InHgH2O2 (C2)

InHgH2O2 was built from NaLiH2O2 (C2; itself made from LiOH by substitution) by replacing Li by Cu, then replacing Na by In, then replacing Cu by Hg.

Method
VASP relaxed the cell in PBEsol, with PBE PAW potentials (H, O, In_d, Hg), a 520 eV cutoff, Gaussian smearing of 0.1 eV.

Computing times, on virtual CPUs of a shared server
Method | k-points | One run
PBEsol (VASP) | 8×8×13 | 3.4 min on 2 CPUs
r2SCAN+D3(BJ) (VASP) | 8×8×13 | 11 min on 4 CPUs
One run is the wall time to compute the 6-atom cell from scratch, at fixed geometry with those k-points, plus any analysis of its bands, orbitals and charges, which differs between methods.

An atom moved by 1.0 Å as the cell relaxed, so its bonds may not be those that it was built with. A machine-learned potential finds that this structure, once disturbed, distorts and gains at least 95 meV per atom. The density of states is a broadened average over interpolated bands, and can be 20% or more from the value at the Fermi level itself.

Structure
The crystal is monoclinic (C2). Its primitive cell in POSCAR format:
InHgH2O2
1.0
4.1963 -3.309 -0.1077
4.1963 3.309 -0.1077
-0.0552 0 2.8171
H Hg O In
2 1 2 1
Direct
0.0823 0.4874 0.0936
0.5126 0.9177 0.9064
0.6002 0.3998 0.5
0.1045 0.5297 0.4364
0.4703 0.8955 0.5636
0.0524 0.9476 0.5

Properties
Method | Formation energy (eV/atom) | Volume per atom (Å³) | Density of states at E_F (states/eV per atom)
PBEsol | −0.711 | 13.03 | 0.17

It has no band gap in PBEsol. The machine-learned potential SevenNet-l3i5 has no result, as it relaxes the crystal to another structure.